Relaxed structures from a DFT study of interstitial W in TeO2 (P41212)

They can include metastable forms and reference structures, such as a clean host or a free molecule. Learned potentials proposed many of the starting structures, and made any amorphous part.

A periodic cell (O32Te16W, charge +4), relaxed in r2SCAN:
49
Lattice="-9.6885 0 0 0 -9.6885 0 -4.8443 -4.8443 7.7035" pbc="T T T"
Te -4.694 -4.816 0.071
Te -9.441 -4.68 0.137
Te -4.624 -9.596 0.182
O -7.526 -1.266 0.405
O -3.053 -6.089 0.536
O -7.969 -5.938 0.682
O -3.386 -1.338 0.74
O -8.761 -8.553 1.375
O -4.112 -3.752 1.526
O -8.949 -3.458 1.487
O -4.187 -8.411 1.574
Te -2.541 -7.091 2.041
Te -2.472 -2.416 2.009
Te -7.256 -6.901 2.138
O -10.969 -10.381 2.291
Te -7.237 -2.477 2.284
O -10.939 -5.528 2.512
O -6.034 -10.472 2.59
O -6.137 -5.328 2.551
O -8.529 -11.336 3.342
O -3.761 -6.475 3.412
O -8.521 -6.59 3.483
O -3.479 -11.521 3.57
Te -9.862 -9.779 3.696
Te -4.778 -4.812 3.82
Te -9.811 -4.98 3.937
Te -5.07 -9.71 4.01
O -11.336 -3.506 4.177
O -6.732 -3.347 4.2
O -11.467 -8.496 4.258
O -6.608 -8.452 4.349
O -10.442 -10.864 5.159
O -5.651 -5.753 5.279
Te -12.121 -11.986 5.377
O -5.609 -10.828 5.429
O -10.438 -6.017 5.361
Te -7.257 -12.061 5.787
Te -11.891 -7.514 5.814
O -13.281 -4.077 5.84
Te -7.391 -7.608 5.861
O -8.47 -13.723 6.44
O -8.285 -9.252 6.353
O -13.179 -9.078 6.368
O -5.954 -12.894 6.92
O -10.606 -8.079 7.081
O -5.998 -7.791 7.121
Te -5.835 -5.159 7.172
O -11.403 -13.053 7.324
W -12.885 -14.157 7.652

A periodic cell (O32Te16W, charge +2), relaxed in r2SCAN:
49
Lattice="-9.6885 0 0 0 -9.6885 0 -4.8443 -4.8443 7.7035" pbc="T T T"
O -8.323 -6.229 0.419
O -3.125 -1.204 0.398
O -8.235 -1.2 0.621
O -2.824 -6.182 0.684
W -4.656 -6.651 0.87
O -4.136 -8.538 1.115
O -4.107 -3.601 1.07
O -5.961 -5.645 1.501
O -8.936 -3.734 1.482
O -9.274 -8.491 1.589
Te -7.464 -2.368 1.847
Te -2.669 -2.446 1.825
Te -7.76 -7.272 1.89
Te -2.139 -7.215 2.346
O -11.119 -10.414 2.42
O -6.188 -10.275 2.371
O -3.968 -6.727 2.799
O -11.113 -5.535 2.85
O -3.856 -11.631 3.174
O -8.611 -11.465 3.349
O -8.566 -6.555 3.41
Te -9.842 -9.98 3.697
Te -4.919 -9.856 3.677
Te -5.163 -4.815 3.959
O -6.139 -8.262 4.247
Te -9.776 -4.884 4.174
O -11.7 -8.102 4.288
O -6.733 -3.597 4.303
O -11.35 -3.671 4.637
O -5.527 -10.914 5.152
O -10.52 -10.823 5.23
O -10.372 -6.106 5.499
O -5.388 -5.849 5.578
Te -7.042 -12.062 5.732
Te -6.89 -7.403 5.741
Te -12.057 -12.157 5.888
Te -12.276 -7.203 5.899
O -8.602 -4.323 6.12
O -13.313 -8.97 6.237
O -7.599 -9.282 6.267
O -12.997 -13.768 6.724
O -5.898 -12.747 7.027
Te -9.415 -9.137 7.004
O -10.706 -12.45 7.272
O -5.778 -7.693 7.278
O -11.297 -7.731 7.423
Te -9.566 -5.037 7.567
Te -4.82 -14.406 7.666
Te -14.478 -9.462 7.664

A periodic cell (O32Te16W), relaxed in r2SCAN:
49
Lattice="-9.6885 0 0 0 -9.6885 0 -4.8443 -4.8443 7.7035" pbc="T T T"
Te -4.548 -9.741 0.089
W -7.962 -8.054 0.119
O -8.825 -6.448 0.143
Te -4.676 -4.66 0.059
O -3.115 -6.037 0.431
O -8.174 -1.294 0.469
O -2.728 -1.018 0.452
O -4.152 -8.426 1.406
O -8.885 -3.834 1.433
O -3.934 -3.575 1.38
Te -2.556 -7.118 1.882
Te -7.454 -2.261 1.885
Te -2.402 -2.273 1.931
O -8.19 -8.516 1.966
Te -6.772 -7.087 2.345
O -5.959 -5.146 2.349
O -10.842 -5.579 2.358
O -6.26 -10.314 2.507
O -10.882 -10.231 2.545
O -3.876 -11.287 2.841
O -3.637 -6.426 3.243
O -8.618 -11.491 3.324
O -8.278 -6.354 3.427
Te -9.698 -5.017 3.75
Te -5.008 -9.901 3.855
Te -9.636 -9.737 3.851
Te -4.895 -4.798 3.89
O -11.667 -3.241 4.065
O -11.322 -8.525 4.452
O -6.709 -3.834 4.452
O -6.574 -8.849 4.777
O -5.493 -6.216 4.973
O -5.411 -11.24 5.136
O -10.364 -6.06 5.184
Te -12.054 -11.562 5.33
O -10.187 -10.877 5.357
Te -7.244 -12.264 5.737
Te -11.921 -7.365 5.802
Te -7.105 -7.378 5.801
O -13.577 -4.151 6.238
O -8.663 -4.015 6.275
O -13.236 -8.99 6.365
O -8.445 -8.871 6.368
O -6.273 -12.884 7.242
O -5.897 -7.68 7.224
O -10.84 -7.866 7.268
O -11.155 -13.663 7.53
Te -4.88 -9.447 7.626
Te -5.155 -4.895 7.562

A periodic cell (O32Te16W, charge +6), relaxed in r2SCAN:
49
Lattice="-9.6885 0 0 0 -9.6885 0 -4.8443 -4.8443 7.7035" pbc="T T T"
Te -4.647 -9.645 0.147
Te -0.36 -0.303 0.114
O -8.091 -6.176 0.225
O -8.14 -1.23 0.373
O -2.961 -1.233 0.472
O -3.128 -5.909 0.565
O -8.941 -8.685 1.31
O -8.939 -3.687 1.332
O -4.14 -3.49 1.403
O -4.164 -8.448 1.496
Te -2.445 -2.577 1.725
Te -7.473 -2.329 1.791
Te -2.582 -7.03 2.008
O -10.76 -10.301 2.17
O -6.068 -10.327 2.434
O -10.879 -5.516 2.412
Te -6.92 -7.139 2.681
O -6.073 -5.461 2.697
O -8.53 -11.411 3.224
O -3.308 -11.374 3.342
O -3.737 -6.508 3.426
O -8.507 -6.656 3.488
Te -9.643 -9.716 3.607
Te -9.8 -4.958 3.846
Te -4.967 -9.822 3.851
Te -4.895 -4.847 4.135
O -11.503 -3.687 4.203
O -11.336 -8.599 4.277
O -6.528 -8.18 4.315
O -6.585 -3.717 4.5
Te -11.982 -11.775 4.986
O -10.292 -10.938 4.973
O -5.482 -10.932 5.253
O -10.357 -6.053 5.267
O -5.493 -5.985 5.508
Te -11.879 -7.423 5.678
Te -7.191 -12.343 5.923
Te -7.353 -7.254 5.935
O -13.306 -8.996 6.181
O -8.349 -8.956 6.25
O -8.55 -4.114 6.35
O -13.59 -13.701 6.392
O -10.783 -7.972 7.137
O -6.097 -7.853 7.245
O -11.003 -12.994 7.429
O -6.156 -12.989 7.406
Te -4.786 -9.491 7.55
W -12.754 -12.776 7.694
Te -9.521 -9.519 7.67

A periodic cell (O32Te16W, charge -1, atomic moments summing to 0.9 μB), relaxed in r2SCAN:
49
Lattice="-9.6885 0 0 0 -9.6885 0 -4.8443 -4.8443 7.7035" pbc="T T T"
W -7.843 -7.985 0.104
Te -4.68 -4.674 0.06
Te -4.557 -0.052 0.058
O -8.84 -6.396 0.187
O -3.123 -6.054 0.42
O -2.772 -1.061 0.446
O -8.127 -1.282 0.461
O -4.128 -8.446 1.393
O -3.963 -3.629 1.424
O -8.841 -3.842 1.472
Te -2.536 -7.138 1.859
Te -7.445 -2.236 1.89
O -8.293 -8.48 1.959
Te -2.423 -2.269 1.956
O -5.97 -5.24 2.344
Te -6.792 -7.182 2.398
O -10.851 -5.569 2.371
O -6.297 -10.245 2.535
O -11 -10.247 2.608
O -3.963 -11.307 2.792
O -3.619 -6.468 3.226
O -8.657 -11.46 3.295
O -8.299 -6.351 3.452
Te -9.688 -9.735 3.841
Te -9.693 -5.029 3.76
Te -4.981 -9.905 3.855
Te -4.889 -4.84 3.865
O -11.742 -3.179 4.06
O -6.69 -3.845 4.421
O -11.353 -8.502 4.459
O -6.513 -8.877 4.884
O -5.454 -6.265 4.945
O -5.411 -11.277 5.099
O -10.382 -6.055 5.196
Te -12.133 -11.502 5.338
O -10.236 -10.871 5.347
Te -7.233 -12.263 5.694
Te -11.947 -7.354 5.826
Te -7.037 -7.368 5.861
O -13.523 -4.239 6.192
O -8.572 -4.08 6.254
O -13.23 -8.984 6.386
O -8.436 -8.842 6.407
O -6.25 -12.817 7.209
O -11.051 -13.555 7.335
O -10.844 -7.867 7.275
O -5.845 -7.641 7.285
Te -5.127 -4.813 7.521
Te -4.852 -9.487 7.672

A periodic cell (O32Te16W, charge +1, atomic moments summing to 0.9 μB), relaxed in r2SCAN:
49
Lattice="-9.6885 0 0 0 -9.6885 0 -4.8443 -4.8443 7.7035" pbc="T T T"
O -8.406 -6.272 0.393
O -3.078 -1.186 0.44
O -2.778 -6.358 0.557
O -8.246 -1.195 0.656
W -4.744 -6.627 0.777
O -4.161 -8.531 1.215
O -4.051 -3.565 1.172
O -6.101 -5.7 1.439
O -8.94 -3.749 1.5
O -9.318 -8.498 1.575
Te -7.77 -7.281 1.856
Te -7.476 -2.354 1.885
Te -2.613 -2.401 1.884
Te -2.19 -7.194 2.248
O -6.177 -10.294 2.386
O -11.123 -10.356 2.456
O -11.038 -5.52 2.715
O -3.92 -6.577 2.787
O -3.808 -11.588 3.23
O -8.635 -11.434 3.366
O -8.552 -6.547 3.388
Te -4.923 -9.839 3.701
Te -9.869 -9.932 3.757
Te -5.146 -4.808 3.933
Te -9.785 -4.915 4.102
O -6.17 -8.253 4.249
O -6.742 -3.575 4.292
O -11.662 -8.187 4.351
O -11.38 -3.676 4.541
O -5.546 -10.893 5.159
O -10.553 -10.831 5.247
O -10.374 -6.083 5.457
O -5.388 -5.866 5.544
Te -7.062 -12.088 5.747
Te -12.093 -12.208 5.833
Te -6.889 -7.382 5.755
Te -12.254 -7.255 5.901
O -8.525 -4.268 6.193
O -7.557 -9.27 6.33
O -13.319 -9 6.271
O -12.988 -13.82 6.714
O -5.833 -12.78 6.954
Te -9.363 -9.11 7.104
O -10.757 -12.52 7.233
O -5.755 -7.664 7.28
O -11.294 -7.725 7.457
Te -9.512 -4.996 7.607
Te -4.826 -14.426 7.663
Te -14.503 -9.469 7.683

A periodic cell (O32Te16W, charge +3, atomic moments summing to 0.9 μB), relaxed in r2SCAN:
49
Lattice="-9.6885 0 0 0 -9.6885 0 -4.8443 -4.8443 7.7035" pbc="T T T"
Te -4.714 -4.822 0.058
Te -9.452 -4.702 0.147
Te -4.634 -9.578 0.157
O -3.03 -6.069 0.532
O -7.619 -1.333 0.552
O -7.907 -5.877 0.657
O -3.377 -1.297 0.678
O -8.665 -8.418 1.367
O -4.171 -8.388 1.533
O -4.138 -3.74 1.487
O -9 -3.477 1.511
Te -2.538 -7.076 2.038
Te -2.523 -2.362 2.035
Te -7.292 -6.975 2.083
Te -7.262 -2.493 2.257
O -11.001 -10.392 2.385
O -10.96 -5.499 2.515
O -6.145 -5.302 2.535
O -6.052 -10.479 2.569
O -8.524 -11.356 3.369
O -8.54 -6.606 3.437
O -3.753 -6.468 3.405
O -3.611 -11.539 3.493
Te -9.849 -9.806 3.769
Te -4.82 -4.793 3.766
Te -9.809 -4.975 3.93
Te -5.029 -9.784 3.979
O -11.298 -3.456 4.186
O -6.731 -3.372 4.231
O -11.493 -8.534 4.311
O -6.592 -8.491 4.344
O -10.321 -10.875 5.265
O -10.427 -6.039 5.342
O -5.636 -5.723 5.28
O -5.607 -10.85 5.42
Te -12.052 -12.035 5.522
Te -7.254 -12.071 5.782
Te -7.344 -7.621 5.848
Te -11.924 -7.516 5.828
O -13.25 -4.021 5.821
O -8.328 -9.226 6.323
O -13.22 -9.033 6.374
O -8.437 -4.081 6.416
O -5.962 -12.878 6.958
O -10.668 -8.086 7.118
O -5.995 -7.86 7.134
O -11.345 -12.96 7.175
Te -5.755 -5.133 7.178
W -12.881 -14.233 7.618

A periodic cell (O32Te16W, charge +5, atomic moments summing to 0.8 μB), relaxed in r2SCAN:
49
Lattice="-9.6885 0 0 0 -9.6885 0 -4.8443 -4.8443 7.7035" pbc="T T T"
W -7.937 -9.271 0.001
Te -4.7 -4.813 0.105
Te -9.431 -4.689 0.131
Te -4.572 -9.685 0.218
O -7.553 -1.285 0.423
O -3.097 -6.096 0.553
O -7.989 -5.95 0.682
O -3.149 -1.324 0.678
O -8.772 -8.524 1.39
O -4.087 -3.698 1.536
O -8.952 -3.454 1.48
O -4.131 -8.49 1.603
Te -2.552 -7.098 2.045
Te -2.372 -2.461 1.994
Te -7.278 -6.882 2.161
Te -7.249 -2.463 2.237
O -10.912 -10.405 2.267
O -10.958 -5.508 2.518
O -6.149 -5.273 2.508
O -6.015 -10.456 2.561
O -8.502 -11.315 3.349
O -3.811 -6.487 3.39
O -8.546 -6.54 3.501
O -3.401 -11.429 3.559
Te -9.831 -9.741 3.646
Te -4.809 -4.814 3.786
Te -5.129 -9.649 3.998
Te -9.838 -4.975 3.951
O -11.449 -8.491 4.245
O -11.468 -3.556 4.212
O -6.709 -3.346 4.188
O -6.692 -8.461 4.332
O -10.477 -10.858 5.096
O -5.725 -5.751 5.235
Te -12.132 -11.862 5.274
O -5.645 -10.816 5.41
O -10.478 -6 5.375
Te -7.248 -12.046 5.742
Te -11.885 -7.517 5.812
Te -7.47 -7.633 5.862
O -13.384 -4.162 6.025
O -8.295 -9.303 6.363
O -13.158 -9.129 6.357
O -8.377 -4.184 6.481
O -5.996 -12.889 6.93
O -10.577 -8.063 7.065
O -6.045 -7.742 7.093
Te -5.881 -5.149 7.104
O -11.283 -13.123 7.549

A periodic cell (O32Te16W, charge +6), relaxed in r2SCAN:
49
Lattice="-9.6885 0 0 0 -9.6885 0 -4.8443 -4.8443 7.7035" pbc="T T T"
Te -9.521 -4.764 0.017
Te -4.648 -4.837 0.005
Te -4.228 -0.077 0.005
O -3.007 -6.146 0.424
O -7.994 -1.491 0.523
O -2.986 -1.486 0.476
O -8.037 -6.071 0.63
W -7.526 -9.443 0.652
O -3.894 -8.654 1.48
O -4.098 -3.836 1.533
O -8.779 -8.741 1.636
O -9.006 -3.742 1.622
O -6.219 -9.926 2.038
Te -2.493 -7.021 1.989
Te -2.54 -2.363 2.135
Te -7.305 -6.756 2.223
Te -7.447 -2.717 2.163
O -6.201 -5.157 2.439
O -11.1 -10.427 2.53
O -11.142 -5.377 2.566
O -3.979 -11.361 3.166
O -3.944 -6.507 3.177
O -8.483 -11.426 3.395
O -8.645 -6.403 3.468
Te -4.988 -9.574 3.561
Te -4.738 -4.754 3.625
Te -9.991 -9.848 3.91
Te -9.979 -4.923 3.986
O -6.701 -3.392 4.042
O -6.538 -8.21 4.183
O -11.484 -8.547 4.361
O -11.739 -3.579 4.432
O -5.825 -10.593 4.932
O -5.572 -5.617 5.25
O -10.483 -11.019 5.392
O -10.469 -6.049 5.386
Te -7.176 -11.875 5.452
Te -12.093 -12.105 5.849
Te -7.212 -7.615 5.843
Te -11.943 -7.529 5.901
O -8.282 -9.215 6.267
O -13.107 -9.175 6.401
O -5.649 -12.564 6.482
O -7.748 -4.296 6.494
O -13.328 -4.366 6.684
Te -5.613 -4.719 6.945
O -5.815 -7.966 7.053
O -10.637 -8.049 7.172
O -11.166 -13.06 7.323

A periodic cell (O32Te16W, charge +2), relaxed in r2SCAN:
49
Lattice="-9.6885 0 0 0 -9.6885 0 -4.8443 -4.8443 7.7035" pbc="T T T"
Te -4.65 -9.654 0.089
W -8.088 -9.318 0.065
Te -9.493 -4.736 0.079
Te -1.103 -9.242 0.209
O -7.778 -1.36 0.267
O -2.939 -6.19 0.424
O -8.146 -6.202 0.634
O -3.329 -1.337 0.71
O -4.229 -8.471 1.502
O -3.988 -3.782 1.502
O -8.915 -3.652 1.536
O -8.167 -8.719 1.77
Te -2.576 -7.171 1.995
Te -2.489 -2.445 2.013
Te -7.146 -6.853 2.104
Te -7.277 -2.557 2.218
O -10.937 -10.381 2.409
O -6.256 -5.074 2.392
O -5.999 -10.485 2.468
O -10.881 -5.607 2.46
O -8.549 -11.346 3.249
O -3.952 -6.422 3.255
O -3.512 -11.578 3.534
O -8.412 -6.554 3.479
Te -9.82 -9.815 3.827
Te -4.934 -4.847 3.835
Te -5.058 -9.662 3.852
Te -9.785 -5.051 3.894
O -6.864 -3.316 4.068
O -11.406 -3.632 4.201
O -6.493 -8.316 4.258
O -11.436 -8.618 4.369
O -10.372 -11.005 5.213
O -5.739 -5.854 5.194
O -5.77 -10.669 5.267
O -10.394 -6.125 5.31
Te -12.13 -12.121 5.436
Te -7.316 -11.944 5.652
Te -11.905 -7.548 5.841
Te -7.033 -7.32 5.822
O -13.305 -4.131 5.945
O -8.255 -9.092 6.292
O -8.456 -13.725 6.427
O -13.108 -9.158 6.412
O -5.85 -12.721 6.493
O -5.808 -7.887 7.117
O -10.667 -8.05 7.18
O -11.369 -13.091 7.281
Te -9.412 -9.599 7.671

A periodic cell (O32Te16W, charge +1, atomic moments summing to 0.9 μB), relaxed in r2SCAN:
49
Lattice="-9.6885 0 0 0 -9.6885 0 -4.8443 -4.8443 7.7035" pbc="T T T"
O -8.612 -6.67 0.046
Te -4.708 -4.531 0.09
W -8.148 -8.382 0.466
O -7.857 -0.946 0.498
O -2.937 -5.595 0.6
O -3.087 -0.8 0.691
O -4.349 -7.959 1.101
O -8.738 -3.662 1.286
O -4.261 -3.273 1.437
Te -2.51 -6.972 1.813
Te -7.292 -2.17 1.789
Te -2.514 -2.177 1.873
O -8.589 -8.641 2.273
O -5.923 -5.419 2.348
O -10.76 -10.366 2.387
O -10.55 -5.827 2.369
O -5.978 -10.3 2.456
Te -6.691 -7.307 2.485
O -8.41 -11.435 3.29
O -3.47 -6.335 3.295
O -3.409 -11.33 3.433
Te -9.662 -9.804 3.786
O -8.03 -6.593 3.772
Te -9.644 -5.105 3.86
Te -4.884 -4.916 3.895
Te -5.018 -9.771 3.996
O -11.393 -3.783 4.121
O -11.417 -8.572 4.309
O -6.695 -3.878 4.445
O -6.614 -8.911 4.901
O -5.399 -6.379 4.951
O -5.483 -11.24 5.099
O -10.356 -11.099 5.196
Te -11.956 -12.137 5.322
O -10.331 -6.169 5.26
Te -7.279 -12.163 5.535
Te -11.973 -7.42 5.678
Te -7.117 -7.317 5.824
O -13.384 -9.082 6.149
O -8.671 -4.035 6.155
O -3.999 -4.22 6.304
O -8.572 -8.681 6.371
O -11.306 -13.087 6.984
O -6.402 -12.684 7.18
O -11.034 -7.982 7.222
O -5.927 -7.77 7.306
Te -5.512 -4.733 7.424
Te -4.807 -9.448 7.638
Te -9.628 -14.262 7.689

A periodic cell (O32Te16W), relaxed in r2SCAN:
49
Lattice="-9.6885 0 0 0 -9.6885 0 -4.8443 -4.8443 7.7035" pbc="T T T"
O -7.41 -5.848 0.134
Te -4.424 -4.42 0.173
O -8.014 -1.002 0.667
O -3.333 -0.971 0.749
O -9.133 -8.129 0.836
O -2.771 -5.695 0.764
W -6.145 -6.687 0.968
O -4.428 -7.979 1.144
O -9.012 -3.547 1.298
O -4.451 -3.574 1.879
Te -7.472 -2.312 1.908
Te -2.533 -2.212 1.98
Te -2.376 -6.994 2.071
Te -7.675 -8.343 2.169
O -10.948 -10.513 2.34
O -5.906 -10.473 2.479
O -10.549 -5.879 2.611
O -5.885 -5.775 2.603
O -8.478 -11.402 3.423
O -3.466 -6.421 3.502
O -3.496 -11.415 3.563
Te -9.798 -9.759 3.897
Te -4.878 -9.796 3.893
O -8.339 -6.568 4.031
Te -4.861 -4.896 3.963
Te -9.604 -5.086 4.095
O -6.256 -8.266 4.165
O -11.422 -3.621 4.174
O -6.658 -3.62 4.207
O -11.371 -8.363 4.42
O -10.495 -10.905 5.229
O -5.615 -10.855 5.288
O -8.45 -9.149 5.311
O -5.633 -5.971 5.329
Te -12.061 -12.168 5.497
O -10.497 -5.925 5.534
Te -7.221 -12.217 5.617
Te -7.327 -7.482 5.558
Te -12.03 -7.366 5.873
O -13.382 -8.991 6.131
O -13.314 -4.325 6.097
O -8.518 -4.245 6.234
O -6.133 -12.919 6.972
O -10.89 -12.722 6.965
O -6.13 -8.287 7.095
O -10.978 -7.975 7.313
Te -4.872 -4.752 7.439
Te -4.796 -9.52 7.59
Te -9.645 -14.379 7.7

A periodic cell (O32Te16W, charge -2), relaxed in r2SCAN:
49
Lattice="-9.6885 0 0 0 -9.6885 0 -4.8443 -4.8443 7.7035" pbc="T T T"
W -7.918 -8.681 0.227
Te -4.622 -4.748 0.17
O -8.133 -6.564 0.256
Te -5.155 -9.392 0.357
O -7.855 -1.099 0.477
O -3.105 -6.052 0.729
O -3.372 -1.033 0.841
O -8.787 -3.65 1.183
O -4.098 -3.596 1.567
O -8.978 -8.535 1.695
O -4.512 -8.222 1.68
Te -7.329 -2.364 1.804
O -5.913 -5.225 2.012
Te -2.543 -2.236 1.971
Te -2.568 -7.202 2.14
Te -7.356 -6.645 2.139
O -5.93 -10.497 2.492
O -10.971 -10.346 2.582
O -10.805 -5.904 2.618
O -8.469 -11.443 3.178
O -3.531 -11.564 3.542
O -3.615 -6.55 3.561
Te -9.625 -9.751 3.726
Te -5.131 -9.69 3.998
Te -5.019 -4.941 3.999
Te -9.739 -5.255 4.118
O -11.029 -3.423 4.126
O -6.237 -6.375 4.187
O -6.517 -3.522 4.187
O -6.9 -8.8 4.343
O -11.314 -8.425 4.374
O -8.883 -7.057 4.559
O -9.94 -10.829 5.262
Te -11.783 -11.924 5.378
O -5.465 -10.853 5.417
O -10.948 -5.744 5.486
Te -7.412 -12.354 5.65
Te -7.299 -7.467 5.728
Te -11.983 -7.497 5.867
O -8.505 -4.175 5.906
O -13.014 -13.345 6.016
O -12.87 -9.371 6.335
O -5.42 -8.034 6.522
O -8.099 -9.018 6.646
O -6.209 -12.942 7.042
O -10.932 -12.683 7.104
Te -5.442 -5.09 7.061
O -10.696 -7.893 7.207
Te -14.366 -9.584 7.457

A periodic cell (O32Te16W, charge +5, net moment 1 μB), relaxed in HSE06:
49
Lattice="-9.6885 0 0 0 -9.6885 0 -4.8443 -4.8443 7.7035" pbc="T T T"
W -7.915 -9.255 0.02
Te -4.681 -4.806 0.113
Te -9.414 -4.676 0.132
Te -4.554 -9.67 0.228
O -7.551 -1.265 0.455
O -3.097 -6.089 0.564
O -7.984 -5.928 0.689
O -3.168 -1.34 0.676
O -8.784 -8.507 1.366
O -4.069 -3.708 1.541
O -8.942 -3.446 1.472
O -4.102 -8.489 1.601
Te -2.553 -7.079 2.047
Te -2.376 -2.446 1.989
Te -7.288 -6.86 2.159
Te -7.267 -2.443 2.22
O -10.927 -10.412 2.26
O -10.949 -5.519 2.523
O -6.136 -5.281 2.5
O -6.01 -10.464 2.569
O -8.502 -11.289 3.329
O -3.798 -6.461 3.391
O -8.542 -6.528 3.493
O -3.38 -11.449 3.557
Te -9.855 -9.754 3.633
Te -4.818 -4.822 3.776
Te -5.155 -9.658 4.007
Te -9.845 -4.993 3.957
O -11.469 -3.597 4.234
O -6.727 -3.346 4.186
O -11.439 -8.494 4.26
O -6.686 -8.459 4.335
O -10.483 -10.873 5.068
Te -12.115 -11.879 5.242
O -5.725 -5.741 5.224
O -5.67 -10.819 5.404
O -10.461 -6.028 5.37
Te -7.253 -12.062 5.726
Te -11.868 -7.53 5.819
Te -7.459 -7.646 5.868
O -13.394 -4.181 6.073
O -8.307 -9.294 6.362
O -13.166 -9.111 6.359
O -8.39 -4.169 6.486
O -6.011 -12.899 6.916
O -10.587 -8.083 7.08
O -6.053 -7.759 7.09
Te -5.891 -5.138 7.077
O -11.28 -13.111 7.575

A periodic cell (O32Te16W, charge +4), relaxed in HSE06:
49
Lattice="-9.6885 0 0 0 -9.6885 0 -4.8443 -4.8443 7.7035" pbc="T T T"
Te -4.677 -4.802 0.075
Te -9.428 -4.665 0.142
Te -4.606 -9.588 0.192
O -7.53 -1.237 0.414
O -3.06 -6.085 0.546
O -7.973 -5.926 0.69
O -3.384 -1.333 0.743
O -8.758 -8.55 1.335
O -4.103 -3.749 1.525
O -8.938 -3.452 1.485
O -4.171 -8.409 1.571
Te -2.549 -7.073 2.043
Te -2.483 -2.394 2.023
Te -7.264 -6.884 2.136
O -10.98 -10.394 2.303
Te -7.253 -2.456 2.275
O -10.936 -5.54 2.517
O -6.136 -5.332 2.543
O -6.025 -10.485 2.598
O -8.526 -11.311 3.329
O -3.757 -6.452 3.409
O -8.52 -6.589 3.474
O -3.47 -11.538 3.584
Te -9.885 -9.786 3.702
Te -4.802 -4.824 3.809
Te -9.819 -5 3.938
Te -5.083 -9.729 4.02
O -11.324 -3.522 4.188
O -6.747 -3.339 4.194
O -11.462 -8.496 4.272
O -6.589 -8.454 4.355
O -10.449 -10.87 5.149
O -5.656 -5.74 5.272
Te -12.11 -12.011 5.373
O -5.632 -10.832 5.429
O -10.436 -6.029 5.356
Te -7.261 -12.078 5.773
Te -11.88 -7.527 5.821
O -13.287 -4.066 5.842
Te -7.366 -7.624 5.869
O -8.289 -9.244 6.352
O -13.181 -9.062 6.378
O -8.465 -13.73 6.451
O -5.974 -12.91 6.911
O -10.61 -8.091 7.085
O -5.996 -7.804 7.124
Te -5.82 -5.159 7.155
O -11.409 -13.067 7.319
W -12.881 -14.148 7.635

A periodic cell (O32Te16W, charge +3, net moment 1 μB), relaxed in HSE06:
49
Lattice="-9.6885 0 0 0 -9.6885 0 -4.8443 -4.8443 7.7035" pbc="T T T"
Te -4.704 -4.803 0.063
Te -9.438 -4.683 0.14
Te -4.615 -9.575 0.158
O -3.059 -6.075 0.54
O -7.635 -1.327 0.543
O -7.922 -5.88 0.658
O -3.376 -1.298 0.678
O -8.645 -8.424 1.341
O -4.164 -8.402 1.534
O -4.133 -3.738 1.489
O -8.982 -3.479 1.503
Te -2.56 -7.059 2.043
Te -2.544 -2.352 2.043
Te -7.31 -6.969 2.078
Te -7.282 -2.473 2.238
O -10.996 -10.402 2.385
O -10.96 -5.513 2.512
O -6.15 -5.318 2.548
O -6.064 -10.486 2.571
O -8.525 -11.353 3.358
O -8.542 -6.6 3.431
O -3.76 -6.446 3.4
O -3.622 -11.525 3.485
Te -9.862 -9.824 3.769
Te -4.843 -4.8 3.778
Te -9.821 -4.991 3.922
Te -5.042 -9.803 3.975
O -11.294 -3.451 4.185
O -6.727 -3.368 4.24
O -11.467 -8.529 4.318
O -6.571 -8.491 4.354
O -10.331 -10.88 5.26
O -10.442 -6.028 5.335
O -5.621 -5.722 5.304
O -5.619 -10.85 5.42
Te -12.04 -12.058 5.523
Te -7.244 -12.083 5.773
Te -7.32 -7.635 5.849
Te -11.909 -7.527 5.827
O -13.241 -4.025 5.837
O -8.326 -9.207 6.339
O -13.212 -9.02 6.377
O -8.437 -4.076 6.427
O -5.972 -12.895 6.958
O -10.664 -8.081 7.119
O -5.985 -7.854 7.131
O -11.348 -12.96 7.171
Te -5.746 -5.128 7.178
W -12.868 -14.235 7.612

A periodic cell (O32Te16W, charge +1, net moment 1 μB), relaxed in HSE06:
49
Lattice="-9.6885 0 0 0 -9.6885 0 -4.8443 -4.8443 7.7035" pbc="T T T"
O -8.418 -6.258 0.42
O -3.079 -1.18 0.444
O -2.783 -6.394 0.559
W -4.742 -6.638 0.748
O -8.242 -1.182 0.662
O -4.05 -3.558 1.14
O -4.207 -8.518 1.227
O -6.072 -5.74 1.423
O -8.929 -3.735 1.483
O -9.33 -8.502 1.569
Te -7.815 -7.299 1.853
Te -2.639 -2.394 1.883
Te -7.493 -2.34 1.886
Te -2.208 -7.186 2.255
O -6.198 -10.285 2.41
O -11.129 -10.38 2.455
O -11.023 -5.531 2.703
O -3.9 -6.564 2.789
O -3.831 -11.579 3.207
O -8.647 -11.427 3.356
O -8.563 -6.553 3.378
Te -4.953 -9.837 3.708
Te -9.889 -9.951 3.754
Te -5.154 -4.791 3.931
Te -9.807 -4.94 4.099
O -6.16 -8.252 4.269
O -6.726 -3.553 4.306
O -11.647 -8.2 4.37
O -11.375 -3.683 4.538
O -5.554 -10.884 5.167
O -10.561 -10.843 5.237
O -10.38 -6.083 5.456
O -5.392 -5.858 5.537
Te -12.077 -12.226 5.83
Te -7.041 -12.083 5.753
Te -6.851 -7.373 5.761
Te -12.246 -7.289 5.908
O -8.512 -4.245 6.222
O -13.323 -9.007 6.274
O -7.538 -9.237 6.361
O -12.974 -13.814 6.729
O -5.825 -12.791 6.95
Te -9.337 -9.101 7.089
O -10.741 -12.518 7.21
O -5.723 -7.649 7.272
O -11.305 -7.749 7.46
Te -4.811 -14.426 7.648
Te -9.495 -4.991 7.607
Te -14.502 -9.451 7.683
